Relaxed structures: NiAg8In5

One point defect at a time was put into NiAg8In5: Ni-on-Ag antisite (site 7 of 8); In vacancy (site 5 of 5). The perfect cell has 28 atoms. Its lattice was held, and the atoms relaxed.

NiAg8In5 (Pm), relaxed in r2SCAN:
{"group": "Pm", "cell": {"a": 3.129, "b": 4.596, "c": 18.168, "beta": 94.94}, "sites": [["Ag", "1a", 0.0552, 0, 0.1088], ["Ag", "1a", 0.1852, 0, 0.3715], ["Ag", "1a", 0.3284, 0, 0.657], ["Ag", "1a", 0.7573, 0, 0.5137], ["Ag", "1b", 0.2372, 0.5, 0.4741], ["Ag", "1b", 0.3805, 0.5, 0.7614], ["Ag", "1b", 0.5267, 0.5, 0.0532], ["Ag", "1b", 0.954, 0.5, 0.9061], ["In", "1a", 0.4833, 0, 0.9641], ["In", "1a", 0.9011, 0, 0.8025], ["In", "1b", 0.0966, 0.5, 0.1957], ["In", "1b", 0.668, 0.5, 0.3372], ["In", "1b", 0.8067, 0.5, 0.6142], ["Ni", "1a", 0.6196, 0, 0.2404]]}

NiAg8In5 (Pm), relaxed in PBEsol:
{"group": "Pm", "cell": {"a": 3.1, "b": 4.564, "c": 17.893, "beta": 94.97}, "sites": [["Ag", "1a", 0.0537, 0, 0.1081], ["Ag", "1a", 0.1864, 0, 0.3724], ["Ag", "1a", 0.3297, 0, 0.6566], ["Ag", "1a", 0.7565, 0, 0.5139], ["Ag", "1b", 0.2375, 0.5, 0.4751], ["Ag", "1b", 0.3795, 0.5, 0.7617], ["Ag", "1b", 0.5264, 0.5, 0.0527], ["Ag", "1b", 0.9523, 0.5, 0.906], ["In", "1a", 0.4811, 0, 0.9636], ["In", "1a", 0.9, 0, 0.8013], ["In", "1b", 0.0983, 0.5, 0.1951], ["In", "1b", 0.6693, 0.5, 0.3381], ["In", "1b", 0.8084, 0.5, 0.6149], ["Ni", "1a", 0.6208, 0, 0.2405]]}

NiAg8In5 (Pm), relaxed in r2SCAN+rVV10:
{"group": "Pm", "cell": {"a": 3.102, "b": 4.58, "c": 18.011, "beta": 94.94}, "sites": [["Ag", "1a", 0.0533, 0, 0.1082], ["Ag", "1a", 0.1864, 0, 0.3718], ["Ag", "1a", 0.3287, 0, 0.6571], ["Ag", "1a", 0.7566, 0, 0.5139], ["Ag", "1b", 0.2372, 0.5, 0.4744], ["Ag", "1b", 0.381, 0.5, 0.7615], ["Ag", "1b", 0.5264, 0.5, 0.0531], ["Ag", "1b", 0.9521, 0.5, 0.9063], ["In", "1a", 0.4805, 0, 0.9638], ["In", "1a", 0.9013, 0, 0.8025], ["In", "1b", 0.0989, 0.5, 0.1955], ["In", "1b", 0.6692, 0.5, 0.3374], ["In", "1b", 0.8077, 0.5, 0.6144], ["Ni", "1a", 0.6207, 0, 0.2402]]}

A neutral Ni-on-Ag antisite (site 7 of 8) in NiAg8In5 (Pm), 28-atom cell, relaxed in r2SCAN:
28
Lattice="4.596 3.1286 0 -4.596 3.1286 0 0 -1.5643 18.1004" pbc="T T T"
In 0.024 1.567 0.717
In -0.024 4.696 0.717
Ag -2.298 3.063 1.825
Ag 2.298 3.198 1.818
In -0.001 0.002 3.685
In 0.001 3.131 3.685
Ag 2.298 1.567 4.287
Ni -2.298 1.569 4.4
Ag -0.006 1.562 6.19
Ag 0.006 4.69 6.19
In -2.298 3.103 6.832
In 2.298 3.151 6.831
Ag 0.001 0 8.746
Ag -0.001 3.129 8.746
Ag 2.298 1.564 9.427
Ag -2.298 1.564 9.451
Ag 0.004 1.563 11.337
Ag -0.004 4.691 11.337
In -2.298 3.126 11.963
In 2.298 3.129 11.962
Ni 0.002 -0.003 13.739
Ni -0.002 3.126 13.739
In -2.298 1.56 14.562
In 2.298 1.564 14.556
Ag 0.001 1.565 16.151
Ag -0.001 4.694 16.151
Ag -2.298 3.128 17.173
Ag 2.298 3.132 17.189

A neutral Ni-on-Ag antisite (site 7 of 8) in NiAg8In5 (Pm), 28-atom cell, relaxed in PBEsol:
28
Lattice="4.5639 3.0997 0 -4.5639 3.0997 0 0 -1.5498 17.8262" pbc="T T T"
In 0.022 1.552 0.709
In -0.022 4.652 0.709
Ag -2.282 3.041 1.782
Ag 2.282 3.16 1.776
In 0.002 0 3.63
In -0.002 3.1 3.63
Ag 2.282 1.553 4.22
Ni -2.282 1.54 4.308
Ag -0.006 1.554 6.103
Ag 0.006 4.653 6.103
In -2.282 3.079 6.734
In 2.282 3.125 6.733
Ag 0 0.001 8.62
Ag 0 3.101 8.62
Ag -2.282 1.55 9.3
Ag 2.282 1.55 9.275
Ag 0.003 1.548 11.156
Ag -0.003 4.648 11.156
In -2.282 3.097 11.769
In 2.282 3.098 11.768
Ni 0.001 -0.002 13.534
Ni -0.001 3.097 13.534
In 2.282 1.548 14.349
In -2.282 1.545 14.352
Ag 0.001 1.551 15.922
Ag -0.001 4.651 15.922
Ag -2.282 3.1 16.922
Ag 2.282 3.102 16.931

A neutral Ni-on-Ag antisite (site 7 of 8) in NiAg8In5 (Pm), 28-atom cell, relaxed in r2SCAN+rVV10:
28
Lattice="4.5804 3.1024 0 -4.5804 3.1024 0 0 -1.5512 17.9442" pbc="T T T"
In 0.021 1.554 0.715
In -0.021 4.656 0.715
Ag -2.29 3.044 1.795
Ag 2.29 3.163 1.788
In 0 0.001 3.646
In 0 3.104 3.646
Ag 2.29 1.553 4.249
Ni -2.29 1.549 4.348
Ag -0.006 1.552 6.137
Ag 0.006 4.654 6.137
In -2.29 3.08 6.774
In 2.29 3.126 6.773
Ag 0 0.001 8.672
Ag 0 3.103 8.672
Ag 2.29 1.551 9.344
Ag -2.29 1.551 9.366
Ag 0.003 1.55 11.237
Ag -0.003 4.652 11.237
In -2.29 3.1 11.858
In 2.29 3.102 11.857
Ni 0.001 -0.002 13.627
Ni -0.001 3.1 13.627
In -2.29 1.547 14.441
In 2.29 1.55 14.436
Ag 0.001 1.552 16.023
Ag -0.001 4.655 16.023
Ag -2.29 3.102 17.031
Ag 2.29 3.105 17.041

A neutral In vacancy (site 5 of 5) in NiAg8In5 (Pm), 28-atom cell, relaxed in r2SCAN:
27
Lattice="4.596 3.1286 0 -4.596 3.1286 0 0 -1.5643 18.1004" pbc="T T T"
In 0 1.569 0.675
Ag -2.306 3.128 1.63
Ag 2.306 3.128 1.63
In 0 -0.017 3.436
In 0 3.165 3.408
Ag -2.299 1.57 4.254
Ag 2.299 1.57 4.254
Ag 0 1.581 6.046
Ag 0 4.685 6.167
In -2.309 3.134 6.932
In 2.309 3.134 6.932
Ag 0 0.019 8.773
Ag 0 3.108 8.753
Ag -2.314 1.564 9.525
Ag 2.314 1.564 9.525
Ag 0 1.62 11.388
Ag 0 4.63 11.435
In -2.344 3.125 12.041
In 2.344 3.125 12.041
Ni 0 0.058 13.775
Ni 0 3.066 13.894
In -2.305 1.56 14.639
In 2.305 1.56 14.639
Ag 0 1.558 16.245
Ag 0 4.683 16.228
Ag -2.221 3.124 17.253
Ag 2.221 3.124 17.253

A neutral In vacancy (site 5 of 5) in NiAg8In5 (Pm), 28-atom cell, relaxed in PBEsol:
27
Lattice="4.5639 3.0997 0 -4.5639 3.0997 0 0 -1.5498 17.8262" pbc="T T T"
In 0 1.558 0.658
Ag -2.289 3.1 1.619
Ag 2.289 3.1 1.619
In 0 -0.023 3.399
In 0 3.133 3.378
Ag -2.279 1.553 4.19
Ag 2.279 1.553 4.19
Ag 0 1.559 5.982
Ag 0 4.643 6.071
In -2.289 3.101 6.819
In 2.289 3.101 6.819
Ag 0 0.01 8.64
Ag 0 3.087 8.625
Ag -2.29 1.549 9.363
Ag 2.29 1.549 9.363
Ag 0 1.584 11.208
Ag 0 4.611 11.224
In -2.308 3.099 11.845
In 2.308 3.099 11.845
Ni 0 0.009 13.574
Ni 0 3.082 13.651
In -2.287 1.549 14.432
In 2.287 1.549 14.432
Ag 0 1.551 15.996
Ag 0 4.642 16.003
Ag -2.197 3.097 16.998
Ag 2.197 3.097 16.998

A neutral In vacancy (site 5 of 5) in NiAg8In5 (Pm), 28-atom cell, relaxed in r2SCAN+rVV10:
27
Lattice="4.5804 3.1024 0 -4.5804 3.1024 0 0 -1.5512 17.9442" pbc="T T T"
In 0 1.56 0.671
Ag -2.299 3.102 1.62
Ag 2.299 3.102 1.62
In 0 -0.02 3.405
In 0 3.14 3.38
Ag -2.289 1.557 4.22
Ag 2.289 1.557 4.22
Ag 0 1.564 6.003
Ag 0 4.647 6.108
In -2.299 3.106 6.868
In 2.299 3.106 6.868
Ag 0 0.015 8.695
Ag 0 3.085 8.679
Ag -2.303 1.551 9.435
Ag 2.303 1.551 9.435
Ag 0 1.592 11.289
Ag 0 4.605 11.318
In -2.323 3.1 11.933
In 2.323 3.1 11.933
Ni 0 0.027 13.665
Ni 0 3.066 13.765
In -2.296 1.548 14.518
In 2.296 1.548 14.518
Ag 0 1.545 16.108
Ag 0 4.648 16.106
Ag -2.206 3.098 17.107
Ag 2.206 3.098 17.107
